Relaxed structures: In2GaAlN4

Biaxial strain was applied to In2GaAlN4 in the (001) plane. Positive strain is tensile. Indices refer to the conventional cell of the ordered crystal (Imm2). The atoms and the rest of the lattice relaxed, so that the only stress is the imposed one.

In2GaAlN4 (Imm2), unstable to distortion according to a learned potential, relaxed in HSE06 (VASP):
{"group": "Imm2", "cell": {"a": 3.406, "b": 9.238, "c": 6.734}, "sites": [["Al", "2a", 0, 0, 0.2686], ["Ga", "2b", 0, 0.5, 0.3607], ["In", "4d", 0, 0.2379, 0.6596], ["N", "2a", 0, 0, 0.731], ["N", "2b", 0, 0.5, 0.6356], ["N", "4d", 0, 0.2023, 0.3424]]}

In2GaAlN4 (Imm2), unstable to distortion according to a learned potential, relaxed in PBEsol (VASP):
{"group": "Imm2", "cell": {"a": 3.402, "b": 9.328, "c": 6.69}, "sites": [["Al", "2a", 0, 0, 0.2724], ["Ga", "2b", 0, 0.5, 0.3593], ["In", "4d", 0, 0.2384, 0.6601], ["N", "2a", 0, 0, 0.7256], ["N", "2b", 0, 0.5, 0.6369], ["N", "4d", 0, 0.202, 0.3428]]}

In2GaAlN4 (Imm2), unstable to distortion according to a learned potential, relaxed in r2SCAN (VASP):
{"group": "Imm2", "cell": {"a": 3.407, "b": 9.272, "c": 6.764}, "sites": [["Al", "2a", 0, 0, 0.2684], ["Ga", "2b", 0, 0.5, 0.361], ["In", "4d", 0, 0.2378, 0.6593], ["N", "2a", 0, 0, 0.7305], ["N", "2b", 0, 0.5, 0.6356], ["N", "4d", 0, 0.2012, 0.343]]}

In2GaAlN4 (Imm2), -1% biaxial strain in the (001) plane, relaxed in HSE06 (VASP):
{"group": "Imm2", "cell": {"a": 3.372, "b": 9.148, "c": 6.812}, "sites": [["Al", "2a", 0, 0, 0.2682], ["Ga", "2b", 0, 0.5, 0.3623], ["In", "4d", 0, 0.2373, 0.658], ["N", "2a", 0, 0, 0.7321], ["N", "2b", 0, 0.5, 0.6338], ["N", "4d", 0, 0.2027, 0.3438]]}

In2GaAlN4 (Imm2), -1% biaxial strain in the (001) plane, relaxed in PBEsol (VASP):
{"group": "Imm2", "cell": {"a": 3.368, "b": 9.234, "c": 6.778}, "sites": [["Al", "2a", 0, 0, 0.2711], ["Ga", "2b", 0, 0.5, 0.3612], ["In", "4d", 0, 0.2378, 0.6584], ["N", "2a", 0, 0, 0.7277], ["N", "2b", 0, 0.5, 0.6349], ["N", "4d", 0, 0.2023, 0.3442]]}

In2GaAlN4 (Imm2), -1% biaxial strain in the (001) plane, relaxed in r2SCAN (VASP):
{"group": "Imm2", "cell": {"a": 3.373, "b": 9.18, "c": 6.843}, "sites": [["Al", "2a", 0, 0, 0.2681], ["Ga", "2b", 0, 0.5, 0.3627], ["In", "4d", 0, 0.2372, 0.6576], ["N", "2a", 0, 0, 0.7317], ["N", "2b", 0, 0.5, 0.6339], ["N", "4d", 0, 0.2016, 0.3442]]}

In2GaAlN4 (Imm2), +1% biaxial strain in the (001) plane, relaxed in HSE06 (VASP):
{"group": "Imm2", "cell": {"a": 3.441, "b": 9.332, "c": 6.651}, "sites": [["Al", "2a", 0, 0, 0.2695], ["Ga", "2b", 0, 0.5, 0.359], ["In", "4d", 0, 0.2384, 0.6612], ["N", "2a", 0, 0, 0.7295], ["N", "2b", 0, 0.5, 0.6377], ["N", "4d", 0, 0.202, 0.341]]}

In2GaAlN4 (Imm2), +1% biaxial strain in the (001) plane, relaxed in PBEsol (VASP):
{"group": "Imm2", "cell": {"a": 3.436, "b": 9.421, "c": 6.595}, "sites": [["Al", "2a", 0, 0, 0.2746], ["Ga", "2b", 0, 0.5, 0.3572], ["In", "4d", 0, 0.2393, 0.6618], ["N", "2a", 0, 0, 0.7226], ["N", "2b", 0, 0.5, 0.6393], ["N", "4d", 0, 0.2017, 0.3413]]}

In2GaAlN4 (Imm2), +1% biaxial strain in the (001) plane, relaxed in r2SCAN (VASP):
{"group": "Imm2", "cell": {"a": 3.441, "b": 9.365, "c": 6.682}, "sites": [["Al", "2a", 0, 0, 0.2692], ["Ga", "2b", 0, 0.5, 0.3594], ["In", "4d", 0, 0.2383, 0.6609], ["N", "2a", 0, 0, 0.729], ["N", "2b", 0, 0.5, 0.6377], ["N", "4d", 0, 0.2008, 0.3415]]}

In2GaAlN4 (Imm2), +2% biaxial strain in the (001) plane, relaxed in HSE06 (VASP):
{"group": "Imm2", "cell": {"a": 3.475, "b": 9.425, "c": 6.563}, "sites": [["Al", "2a", 0, 0, 0.2711], ["Ga", "2b", 0, 0.5, 0.3573], ["In", "4d", 0, 0.2392, 0.6628], ["N", "2a", 0, 0, 0.7273], ["N", "2b", 0, 0.5, 0.64], ["N", "4d", 0, 0.2018, 0.3394]]}

In2GaAlN4 (Imm2), +2% biaxial strain in the (001) plane, relaxed in PBEsol (VASP):
{"group": "Imm2", "cell": {"a": 3.47, "b": 9.514, "c": 6.485}, "sites": [["Al", "2a", 0, 0, 0.2789], ["Ga", "2b", 0, 0.5, 0.3546], ["In", "4d", 0, 0.2405, 0.6637], ["N", "2a", 0, 0, 0.7176], ["N", "2b", 0, 0.5, 0.6421], ["N", "4d", 0, 0.2017, 0.3397]]}

In2GaAlN4 (Imm2), +2% biaxial strain in the (001) plane, relaxed in r2SCAN (VASP):
{"group": "Imm2", "cell": {"a": 3.475, "b": 9.458, "c": 6.594}, "sites": [["Al", "2a", 0, 0, 0.2707], ["Ga", "2b", 0, 0.5, 0.3577], ["In", "4d", 0, 0.239, 0.6624], ["N", "2a", 0, 0, 0.7269], ["N", "2b", 0, 0.5, 0.64], ["N", "4d", 0, 0.2006, 0.3399]]}

In2GaAlN4 (Imm2), +2% biaxial strain in the (001) plane, other dimensions held, relaxed in HSE06 (VASP):
{"group": "Imm2", "cell": {"a": 3.475, "b": 9.425, "c": 6.732}, "sites": [["Al", "2a", 0, 0, 0.2655], ["Ga", "2b", 0, 0.5, 0.361], ["In", "4d", 0, 0.2376, 0.6614], ["N", "2a", 0, 0, 0.734], ["N", "2b", 0, 0.5, 0.6369], ["N", "4d", 0, 0.2008, 0.3399]]}

In2GaAlN4 (Imm2), +2% biaxial strain in the (001) plane, other dimensions held, relaxed in PBEsol (VASP):
{"group": "Imm2", "cell": {"a": 3.47, "b": 9.514, "c": 6.69}, "sites": [["Al", "2a", 0, 0, 0.2691], ["Ga", "2b", 0, 0.5, 0.3598], ["In", "4d", 0, 0.2381, 0.6617], ["N", "2a", 0, 0, 0.7287], ["N", "2b", 0, 0.5, 0.6383], ["N", "4d", 0, 0.2004, 0.3403]]}

In2GaAlN4 (Imm2), +2% biaxial strain in the (001) plane, other dimensions held, relaxed in r2SCAN (VASP):
{"group": "Imm2", "cell": {"a": 3.475, "b": 9.458, "c": 6.763}, "sites": [["Al", "2a", 0, 0, 0.2654], ["Ga", "2b", 0, 0.5, 0.3612], ["In", "4d", 0, 0.2375, 0.6611], ["N", "2a", 0, 0, 0.7335], ["N", "2b", 0, 0.5, 0.6368], ["N", "4d", 0, 0.1996, 0.3405]]}
